Relaxed structures: MoSSe

In MoSSe, every Mo atom was replaced by Hf or Re. Each began in the structure of MoSSe, and the atoms and the lattice relaxed within its symmetry.

MoSSe (R3m), relaxed in r2SCAN+rVV10 (VASP):
{"group": "R3m", "cell": {"a": 3.243, "c": 19.064}, "sites": [["Mo", "3a", 0, 0, 0.0028], ["S", "3a", 0, 0, 0.4159], ["Se", "3a", 0, 0, 0.2473]]}

MoSSe (R3m), relaxed in optB88-vdW (CP2K):
{"group": "R3m", "cell": {"a": 3.271, "c": 19.116}, "sites": [["Mo", "3a", 0, 0, 0.0031], ["S", "3a", 0, 0, 0.4164], ["Se", "3a", 0, 0, 0.2465]]}

ReSSe (R3m), unstable to distortion according to a learned potential, relaxed in PBE+D3(BJ) (VASP):
{"group": "R3m", "cell": {"a": 3.131, "c": 19.155}, "sites": [["Re", "3a", 0, 0, 0.9947], ["S", "3a", 0, 0, 0.5817], ["Se", "3a", 0, 0, 0.7576]]}

HfSSe (R3m), held on the lattice of MoSSe, relaxed in PBE+D3(BJ) (VASP):
{"group": "R3m", "cell": {"a": 3.217, "c": 18.462}, "sites": [["Hf", "3a", 0, 0, 0.0046], ["S", "3a", 0, 0, 0.425], ["Se", "3a", 0, 0, 0.2365]]}
